Tetragonal Mg2Ti2Pd from first principles

Mg2Ti2Pd was modelled from Mg2Sc2Pd (I4/mmm) by replacing Sc by Ti.

Method
We optimised the atoms and lattice with plane-wave r2SCAN in our DFT code, keeping the symmetry. For comparison we relaxed it with the hybrid HSE06 (our DFT code), PBEsol (our DFT code) and the machine-learned potential PET-OMAD-S.

Computing times, on virtual CPUs of a shared AMD EPYC server
Method | k-points | One run
r2SCAN (our DFT code) | 10×10×10 | 44 s on 1 CPU
PBEsol (our DFT code) | 10×10×10 | 28 s on 1 CPU
SCAN (VASP) | 10×10×10 | not given
OFR2 (VASP) | 10×10×10 | not given
HSE06 (our DFT code) | 8×8×8 | 48 s on 4 CPUs
HISS (our DFT code) | 8×8×8 | 45 s on 4 CPUs
PET-OMAD-S | n/a | under 1 s on 1 CPU
One run is the wall time to compute the 5-atom cell from scratch, at fixed geometry with those k-points, plus any analysis of its bands, orbitals and charges, which differs between methods.

The cell's proportions changed by 31% as it relaxed. HSE06 tends to make a metal's bands too wide and its moments too large, so a GGA is often nearer to measurement. The density of states is a broadened average over interpolated bands, and can be 20% or more from the value at the Fermi level itself.

Structure
The crystal is tetragonal (I4/mmm). Its primitive cell in POSCAR format:
Mg2Ti2Pd
1.0
0 -2.8777 0
-2.8777 0 0
1.4389 -1.4389 -10.9214
Mg Ti Pd
2 2 1
Direct
0.1924 0.8076 0.6151
0.8076 0.1924 0.3849
0.415 0.585 0.1701
0.585 0.415 0.8299
0 0 0

Properties
Property | r2SCAN | HSE06 | PBEsol | PET-OMAD-S
Formation energy (eV/atom) | −0.100 | −0.074 | −0.112 | −0.115
Volume per atom (Å³) | 18.09 | 18.01 | 17.73 | 17.72
Bulk modulus (GPa) | n/a | n/a | 80 | 72
Density of states at E_F (states/eV per atom) | 1.10 | 0.87 | 1.09 | n/a
Shear modulus (GPa) | n/a | n/a | 39 | 28
Debye temperature from elasticity (K) | n/a | n/a | 365 | 314
Highest phonon at Γ (cm⁻¹) | 260 | 258 | 258 | 252

It has no band gap in r2SCAN, and the states at the Fermi level are mainly Ti d. It has none in HSE06 or HISS either.

Stability
At 0 K, r2SCAN finds no imaginary vibration at the zone centre, though HSE06 finds almost no stiffness against one strain.